Crystal record: MoNbN2 (P-6m2)

MoNbN2 was derived from TaNbN2 (P-6m2; itself made from NbN by substitution) by replacing Ta by Mo.

How was it computed?
We optimised the atoms and lattice with plane-wave PBE in VASP, keeping the symmetry. For comparison we relaxed it with the machine-learned potential SevenNet-l3i5 and LDA (Quantum ESPRESSO).

Computing times, on virtual CPUs of a shared server
Method | k-points | One run
PBE (VASP) | 15×15×7 | not given
LDA (Quantum ESPRESSO) | 15×15×7 | 56 s on 1 CPU
r2SCAN (VASP) | 15×15×7 | not given
SevenNet-l3i5 | n/a | under 1 s on 1 CPU
One run is the wall time to compute the 4-atom cell from scratch, at fixed geometry with those k-points, plus any analysis of its bands, orbitals and charges, which differs between methods.

The density of states is a broadened average over interpolated bands, and can be 20% or more from the value at the Fermi level itself. The Fermi velocity is from interpolated bands, which at times puts it 10 to 20% too low.

Where are the atoms?
The crystal is hexagonal (P-6m2). Its primitive cell in POSCAR format:
MoNbN2
1.0
2.9572 0 0
-1.4786 2.561 0
0 0 5.5088
N Nb Mo
2 1 1
Direct
0 0 0.2455
0 0 0.7545
0.6667 0.3333 0.5
0.3333 0.6667 0

What does the calculation predict?
Property | PBE | SevenNet-l3i5 | LDA
Formation energy (eV/atom) | −0.623 | −0.594 | n/a
Volume per atom (Å³) | 10.43 | 10.57 | 9.96
Bulk modulus (GPa) | n/a | 321 | n/a
Density of states at E_F (states/eV per atom) | 0.47 | n/a | 0.41
Mean Fermi velocity (10⁵ m/s) | 4.0 | n/a | 4.4

It has no band gap in PBE, and the states at the Fermi level are mainly Mo d and Nb d.

What is known of its stability?
At 0 K, SevenNet-l3i5 finds it unstable, with imaginary vibration in a supercell of 32 atoms (down to 74i cm⁻¹).